Crystal record: CdFe2SiO6 (P-3m1)

This crystal was derived from CdMn2SiO6 (P-3m1; itself made from InMnO3 by substitution) by replacing Mn by Fe.

How was it computed?
PBEsol: plane-wave DFT (VASP), gave the structure
PET-OMat-S: machine-learned potential, relaxed for itself

Computing times, on virtual CPUs of a shared server
Method | k-points | One run
PBEsol (VASP) | 11×11×3 | 4.8 min on 2 CPUs
PET-OMat-S | n/a | under 1 s on 1 CPU
One run is the wall time to compute the 10-atom cell from scratch, at fixed geometry with those k-points, plus any analysis of its bands, orbitals and charges, which differs between methods.

A machine-learned potential finds that this structure, once disturbed, distorts and gains at least 226 meV per atom. The density of states is a broadened average over interpolated bands, and can be 20% or more from the value at the Fermi level itself. PBEsol often misses the gap of magnetic compounds like this one. The spins were started parallel, and another order may lie lower.

What does the calculation predict?
Property | Method and value
Formation energy (eV/atom) | PBEsol gives −1.313
Spin moment per atom (μB) | PBEsol gives 0.66
Volume per atom (Å³) | PBEsol gives 10.57, PET-OMat-S gives 11.41
Density of states at E_F (states/eV per atom) | PBEsol gives 0.44

It has no band gap in PBEsol, and the states at the Fermi level are mainly Fe d.

What is known of its stability?
At 0 K, PET-OMat-S finds it unstable against strain.

Where are the atoms?
The crystal is trigonal (P-3m1). Its primitive cell in extended XYZ format, in Å:
10
Lattice="3.3981 0 0 -1.699 2.9428 0 0 0 10.5713" pbc="T T T"
O 1.699 0.981 4.785
O 0 1.962 5.786
O 0 1.962 9.384
O 1.699 0.981 1.188
O 0 0 3.385
O 0 0 7.187
Si 0 0 5.286
Fe 1.699 0.981 2.955
Fe 0 1.962 7.616
Cd 0 0 0